Relaxed structures: K2MnI5

Films of K2MnI5 with (100) faces were cut to different thicknesses. Each has the bulk's composition, and bare surfaces. Indices refer to the conventional cell of the ordered crystal (I4mm). The in-plane lattice was held at the bulk's, and all atoms relaxed.

K2MnI5 (I4mm), spin-polarized, relaxed in PBEsol:
{"group": "I4mm", "cell": {"a": 8.321, "c": 9.41}, "sites": [["I", "2a", 0, 0, 0.0742], ["I", "8c", 0.2225, 0.2225, 0.7444], ["K", "4b", 0, 0.5, 0.4979], ["Mn", "2a", 0, 0, 0.7959]]}

K2MnI5 (I4mm), spin-polarized, relaxed in r2SCAN+rVV10:
{"group": "I4mm", "cell": {"a": 8.462, "c": 9.276}, "sites": [["I", "2a", 0, 0, 0.0802], ["I", "8c", 0.2228, 0.2228, 0.7437], ["K", "4b", 0, 0.5, 0.4976], ["Mn", "2a", 0, 0, 0.7931]]}

The (100) surface of K2MnI5 (I4mm), 4.2 Å film, spin-polarized, relaxed in HSE06:
8
Lattice="8.5424 0 0 0 9.7556 0 0 0 16.7023" pbc="T T F"
I 2.351 7.398 6.472
I 6.191 7.398 6.472
I 4.271 4.131 8.351
K 0 5.375 8.351
Mn 4.271 6.854 8.351
K 0 9.232 8.351
I 2.351 7.398 10.231
I 6.191 7.398 10.231

The (100) surface of K2MnI5 (I4mm), 4.2 Å film, spin-polarized, relaxed in PBEsol:
8
Lattice="8.3214 0 0 0 9.4104 0 0 0 16.7023" pbc="T T F"
I 2.304 7.13 6.499
I 6.018 7.13 6.499
I 4.161 3.974 8.351
K 0 5.166 8.351
Mn 4.161 6.633 8.351
K 0 8.941 8.351
I 2.304 7.13 10.203
I 6.018 7.13 10.203

The (100) surface of K2MnI5 (I4mm), 4.2 Å film, spin-polarized, relaxed in r2SCAN:
8
Lattice="8.4991 0 0 0 9.6631 0 0 0 16.7023" pbc="T T F"
I 2.341 7.323 6.469
I 6.158 7.323 6.469
I 4.25 4.093 8.351
K 0 5.314 8.351
Mn 4.25 6.806 8.351
K 0 9.159 8.351
I 2.341 7.323 10.233
I 6.158 7.323 10.233

The (100) surface of K2MnI5 (I4mm), 4.2 Å film, spin-polarized, relaxed in r2SCAN+rVV10:
8
Lattice="8.4616 0 0 0 9.2754 0 0 0 16.7023" pbc="T T F"
I 2.327 7.043 6.474
I 6.135 7.043 6.474
I 4.231 3.824 8.351
K 0 5.063 8.351
Mn 4.231 6.534 8.351
K 0 8.877 8.351
I 2.327 7.043 10.228
I 6.135 7.043 10.228

The (100) surface of K2MnI5 (I4mm), 8.3 Å film, spin-polarized, relaxed in HSE06:
16
Lattice="8.5424 0 0 0 9.7556 0 0 0 20.8632" pbc="T T F"
I 2.308 7.66 6.765
I 6.235 7.66 6.765
I 4.271 4.208 8.035
K 0 5.132 8.348
Mn 4.271 6.905 8.466
K 0 9.318 9.018
I 1.86 2.274 10.364
I 6.683 2.274 10.364
I 2.411 7.152 10.499
I 6.131 7.152 10.499
K 4.271 4.44 11.845
Mn 0 2.027 12.397
K 4.271 0.254 12.515
I 0 9.086 12.828
I 1.963 2.782 14.098
I 6.579 2.782 14.098

The (100) surface of K2MnI5 (I4mm), 8.3 Å film, spin-polarized, relaxed in PBEsol:
16
Lattice="8.3214 0 0 0 9.4104 0 0 0 20.8632" pbc="T T F"
I 2.254 7.344 6.798
I 6.068 7.344 6.798
I 4.161 4.038 8.106
K 0 4.928 8.461
Mn 4.161 6.662 8.487
K 0 9.04 8.961
I 1.817 2.234 10.393
I 6.504 2.234 10.393
I 2.344 6.939 10.47
I 5.978 6.939 10.47
K 4.161 4.334 11.902
K 4.161 0.222 12.402
Mn 0 1.957 12.376
I 0 8.743 12.757
I 1.907 2.638 14.065
I 6.415 2.638 14.065

The (100) surface of K2MnI5 (I4mm), 8.3 Å film, spin-polarized, relaxed in r2SCAN:
16
Lattice="8.4991 0 0 0 9.6631 0 0 0 20.8632" pbc="T T F"
I 2.3 7.614 6.775
I 6.199 7.614 6.775
I 4.25 4.19 8.001
K 0 5.05 8.388
Mn 4.25 6.858 8.47
K 0 9.216 9.031
I 1.865 2.228 10.361
I 6.634 2.228 10.361
I 2.384 7.059 10.503
I 6.115 7.059 10.503
K 4.25 4.385 11.832
Mn 0 2.027 12.393
K 4.25 0.219 12.475
I 0 9.021 12.862
I 1.95 2.783 14.088
I 6.549 2.783 14.088

The (100) surface of K2MnI5 (I4mm), 8.3 Å film, spin-polarized, relaxed in r2SCAN+rVV10:
16
Lattice="8.4616 0 0 0 9.2754 0 0 0 20.8632" pbc="T T F"
I 2.281 7.322 6.748
I 6.181 7.322 6.748
I 4.231 3.923 7.983
K 0 4.812 8.383
Mn 4.231 6.587 8.446
K 0 8.889 8.958
I 1.862 2.169 10.392
I 6.6 2.169 10.392
I 2.369 6.807 10.472
I 6.093 6.807 10.472
K 4.231 4.251 11.906
Mn 0 1.95 12.417
K 4.231 0.174 12.481
I 0 8.561 12.88
I 1.95 2.684 14.115
I 6.512 2.684 14.115

The (100) surface of K2MnI5 (I4mm), 12.5 Å film, spin-polarized, relaxed in HSE06:
24
Lattice="8.5424 0 0 0 9.7556 0 0 0 25.0241" pbc="T T F"
I 2.314 7.675 6.626
I 6.228 7.675 6.626
I 4.271 4.15 7.868
K 0 5.168 8.26
Mn 4.271 6.839 8.296
K 0 9.464 8.931
I 2.416 7.076 10.313
I 6.126 7.076 10.313
I 1.905 2.552 10.588
I 6.637 2.552 10.588
Mn 0 2.124 12.512
K 4.271 4.706 12.512
I 0 9.144 12.512
K 4.271 9.619 12.512
I 1.905 2.552 14.436
I 6.637 2.552 14.436
I 2.416 7.076 14.711
I 6.126 7.076 14.711
K 0 9.464 16.093
Mn 4.271 6.839 16.728
K 0 5.168 16.764
I 4.271 4.15 17.156
I 2.314 7.675 18.398
I 6.228 7.675 18.398

The (100) surface of K2MnI5 (I4mm), 12.5 Å film, spin-polarized, relaxed in PBEsol:
24
Lattice="8.3214 0 0 0 9.4104 0 0 0 25.0241" pbc="T T F"
I 2.255 7.357 6.735
I 6.066 7.357 6.735
I 4.161 3.983 8.031
K 0 4.964 8.398
Mn 4.161 6.606 8.395
K 0 9.152 8.958
I 2.352 6.861 10.371
I 5.969 6.861 10.371
I 1.861 2.462 10.637
I 6.46 2.462 10.637
Mn 0 2.032 12.512
K 4.161 4.581 12.512
I 0 8.797 12.512
K 4.161 9.336 12.512
I 1.861 2.462 14.387
I 6.46 2.462 14.387
I 2.352 6.861 14.654
I 5.969 6.861 14.654
K 0 9.152 16.066
K 0 4.964 16.626
Mn 4.161 6.606 16.629
I 4.161 3.983 16.993
I 2.255 7.357 18.289
I 6.066 7.357 18.289

The (100) surface of K2MnI5 (I4mm), 12.5 Å film, spin-polarized, relaxed in r2SCAN:
24
Lattice="8.4991 0 0 0 9.6631 0 0 0 25.0241" pbc="T T F"
I 2.301 7.617 6.647
I 6.198 7.617 6.647
I 4.25 4.127 7.851
K 0 5.095 8.293
Mn 4.25 6.792 8.312
K 0 9.37 8.946
I 2.396 6.991 10.332
I 6.103 6.991 10.332
I 1.907 2.521 10.593
I 6.592 2.521 10.593
Mn 0 2.112 12.512
K 4.25 4.664 12.512
I 0 9.068 12.512
K 4.25 9.532 12.512
I 1.907 2.521 14.431
I 6.592 2.521 14.431
I 2.396 6.991 14.693
I 6.103 6.991 14.693
K 0 9.37 16.078
K 0 5.095 16.732
Mn 4.25 6.792 16.712
I 4.25 4.127 17.173
I 2.301 7.617 18.377
I 6.198 7.617 18.377

The (100) surface of K2MnI5 (I4mm), 12.5 Å film, spin-polarized, relaxed in r2SCAN+rVV10:
24
Lattice="8.4616 0 0 0 9.2754 0 0 0 25.0241" pbc="T T F"
I 2.28 7.346 6.666
I 6.181 7.346 6.666
I 4.231 3.867 7.855
K 0 4.864 8.293
Mn 4.231 6.527 8.324
K 0 9.029 8.943
I 2.389 6.726 10.34
I 6.073 6.726 10.34
I 1.91 2.419 10.599
I 6.552 2.419 10.599
Mn 0 2.027 12.512
K 4.231 4.49 12.512
I 0 8.615 12.512
K 4.231 9.189 12.512
I 1.91 2.419 14.426
I 6.552 2.419 14.426
I 2.389 6.726 14.684
I 6.073 6.726 14.684
K 0 9.029 16.081
K 0 4.864 16.731
Mn 4.231 6.527 16.7
I 4.231 3.867 17.169
I 2.28 7.346 18.359
I 6.181 7.346 18.359
